Relaxed structures: HfTi3Si4

The Ti and Hf atoms of HfTi3Si4 were arranged in different patterns on the sites that they share. All patterns used one cell of 16 atoms with 8 of these sites, and the atoms and the lattice relaxed.

HfTi3Si4 (Pm), Pm order with 30% unlike pairs, relaxed in PBEsol (Quantum ESPRESSO):
{"group": "Pm", "cell": {"a": 6.559, "b": 3.655, "c": 10.059, "beta": 90.06}, "sites": [["Hf", "1a", 0.6773, 0, 0.8149], ["Hf", "1b", 0.8262, 0.5, 0.5633], ["Si", "1a", 0.0415, 0, 0.1752], ["Si", "1a", 0.0604, 0, 0.6797], ["Si", "1a", 0.5302, 0, 0.5674], ["Si", "1a", 0.5421, 0, 0.0777], ["Si", "1b", 0.4485, 0.5, 0.9329], ["Si", "1b", 0.4496, 0.5, 0.4227], ["Si", "1b", 0.9561, 0.5, 0.3169], ["Si", "1b", 0.9716, 0.5, 0.8268], ["Ti", "1a", 0.1731, 0, 0.4326], ["Ti", "1a", 0.179, 0, 0.9389], ["Ti", "1a", 0.6752, 0, 0.3143], ["Ti", "1b", 0.3189, 0.5, 0.185], ["Ti", "1b", 0.3286, 0.5, 0.687], ["Ti", "1b", 0.8218, 0.5, 0.0646]]}

HfTi3Si4 (Pm), Pm order with 40% unlike pairs, relaxed in PBEsol (Quantum ESPRESSO):
{"group": "Pm", "cell": {"a": 5.032, "b": 3.654, "c": 6.566, "beta": 90.55}, "sites": [["Hf", "1b", 0.8798, 0.5, 0.8175], ["Si", "1a", 0.6499, 0, 0.0487], ["Si", "1a", 0.8651, 0, 0.5259], ["Si", "1b", 0.1605, 0.5, 0.4463], ["Si", "1b", 0.3666, 0.5, 0.9549], ["Ti", "1a", 0.1384, 0, 0.1705], ["Ti", "1a", 0.3832, 0, 0.6703], ["Ti", "1b", 0.6382, 0.5, 0.3182]]}

HfTi3Si4 (Pmc21), relaxed in PBEsol (Quantum ESPRESSO):
{"group": "Pmc2_1", "cell": {"a": 3.657, "b": 10.059, "c": 6.57}, "sites": [["Hf", "2b", 0.5, 0.4374, 0.6806], ["Si", "2a", 0, 0.0499, 0.4605], ["Si", "2a", 0, 0.4408, 0.9657], ["Si", "2b", 0.5, 0.192, 0.5454], ["Si", "2b", 0.5, 0.2946, 0.0537], ["Ti", "2a", 0, 0.1873, 0.8265], ["Ti", "2a", 0, 0.31, 0.3318], ["Ti", "2b", 0.5, 0.0579, 0.1835]]}

HfTi3Si4 (P21/m), relaxed in PBEsol (Quantum ESPRESSO):
{"group": "P2_1/m", "cell": {"a": 6.575, "b": 3.655, "c": 10.047, "beta": 90.55}, "sites": [["Hf", "2e", 0.3265, 0.25, 0.4338], ["Si", "2e", 0.0367, 0.75, 0.4245], ["Si", "2e", 0.0421, 0.75, 0.9272], ["Si", "2e", 0.4474, 0.25, 0.6872], ["Si", "2e", 0.4589, 0.25, 0.1706], ["Ti", "2e", 0.1746, 0.75, 0.6883], ["Ti", "2e", 0.1789, 0.75, 0.1838], ["Ti", "2e", 0.3185, 0.25, 0.9361]]}
